Relaxed structures: Ta2Si

In Ta2Si, one Si atom in 8 was replaced by B or P. All runs used one cell of 24 atoms, in which the atoms and the lattice relaxed.

B substituting for Si in Ta2Si (Fm-3m), 1 in 8, relaxed in PBE (VASP):
{"group": "Fm-3m", "cell": {"a": 12.0}, "sites": [["B", "4a", 0, 0, 0], ["Si", "4b", 0, 0, 0.5], ["Si", "24d", 0, 0.25, 0.25], ["Ta", "32f", 0.1193, 0.1193, 0.1193], ["Ta", "32f", 0.125, 0.125, 0.375]]}

P substituting for Si in Ta2Si (Fm-3m), 1 in 8, relaxed in PBE (VASP):
{"group": "Fm-3m", "cell": {"a": 12.068}, "sites": [["P", "4b", 0, 0, 0.5], ["Si", "4a", 0, 0, 0], ["Si", "24d", 0, 0.25, 0.25], ["Ta", "32f", 0.1233, 0.1233, 0.3767], ["Ta", "32f", 0.1251, 0.1251, 0.1251]]}
